Relaxed structures: W2Se3S

Sheets with different numbers of (100) layers were taken from layered W2Se3S, stacked as in the bulk. Indices refer to the conventional cell of the ordered crystal (Cm). On the hexagonal axes of the simpler crystal in which S and Se aren't told apart, (100) is of the type {0001}. Each sheet stands free in vacuum, and its atoms and in-plane lattice relaxed.

W2Se3S (Cm), relaxed in PBE+D3(BJ) (VASP):
{"group": "Cm", "cell": {"a": 25.933, "b": 3.248, "c": 5.622, "beta": 102.41}, "sites": [["S", "2a", 0.0633, 0.5, 0.8969], ["S", "2a", 0.3133, 0, 0.9811], ["Se", "2a", 0.057, 0, 0.3907], ["Se", "2a", 0.1904, 0, 0.5242], ["Se", "2a", 0.1919, 0.5, 0.0229], ["Se", "2a", 0.3068, 0.5, 0.4741], ["Se", "2a", 0.4405, 0.5, 0.6072], ["Se", "2a", 0.4416, 0, 0.1078], ["W", "2a", 0.1237, 0, 0.7937], ["W", "2a", 0.1239, 0.5, 0.2867], ["W", "2a", 0.3737, 0, 0.7103], ["W", "2a", 0.3738, 0.5, 0.2044]]}

A sheet of W2Se3S (Cm), 1 layer, relaxed in PBE+D3(BJ) (VASP):
6
Lattice="5.6311 0 0 0 3.2542 0 0 0 16.415" pbc="T T F"
Se 1.883 0 6.531
Se 4.695 1.627 6.496
W 3.776 0 8.217
W 0.926 1.627 8.22
S 4.695 1.627 9.745
Se 1.884 0 9.921

A sheet of W2Se3S (Cm), 2 layers, relaxed in PBE+D3(BJ) (VASP):
12
Lattice="5.6263 0 0 0 3.2513 0 0 0 22.7419" pbc="T T F"
Se 1.883 0 6.52
Se 4.69 1.626 6.486
W 3.773 0 8.208
W 0.924 1.626 8.208
S 4.692 1.626 9.739
Se 1.88 0 9.905
Se 3.778 0 12.836
Se 0.952 1.626 12.873
W 1.914 0 14.558
W 4.69 1.626 14.56
S 3.771 0 16.088
Se 0.957 1.626 16.26
